Relaxed structures: FeNi5

A uniaxial stress strained FeNi5 along [001]. Positive strain is tensile. The atoms and the rest of the lattice relaxed, so that the only stress is the imposed one.

FeNi5 (Cmmm), +1.5% uniaxial strain along [001], spin-polarized, relaxed in PBEsol (VASP):
{"group": "Cmmm", "cell": {"a": 3.46, "b": 10.335, "c": 3.541}, "sites": [["Fe", "2a", 0, 0, 0], ["Ni", "2c", 0, 0.5, 0.5], ["Ni", "4i", 0, 0.3354, 0], ["Ni", "4j", 0, 0.1671, 0.5]]}

FeNi5 (Cmmm), +3% uniaxial strain along [001], spin-polarized, relaxed in PBEsol (VASP):
{"group": "Cmmm", "cell": {"a": 3.443, "b": 10.284, "c": 3.594}, "sites": [["Fe", "2a", 0, 0, 0], ["Ni", "2c", 0, 0.5, 0.5], ["Ni", "4i", 0, 0.3354, 0], ["Ni", "4j", 0, 0.1671, 0.5]]}

FeNi5 (Cmmm), +4.5% uniaxial strain along [001], spin-polarized, relaxed in PBEsol (VASP):
{"group": "Cmmm", "cell": {"a": 3.427, "b": 10.238, "c": 3.646}, "sites": [["Fe", "2a", 0, 0, 0], ["Ni", "2c", 0, 0.5, 0.5], ["Ni", "4i", 0, 0.3354, 0], ["Ni", "4j", 0, 0.1671, 0.5]]}

FeNi5 (Cmmm), +4.5% uniaxial strain along [001], other dimensions held, spin-polarized, relaxed in PBEsol (VASP):
{"group": "Cmmm", "cell": {"a": 3.478, "b": 10.389, "c": 3.646}, "sites": [["Fe", "2a", 0, 0, 0], ["Ni", "2c", 0, 0.5, 0.5], ["Ni", "4i", 0, 0.3356, 0], ["Ni", "4j", 0, 0.1671, 0.5]]}
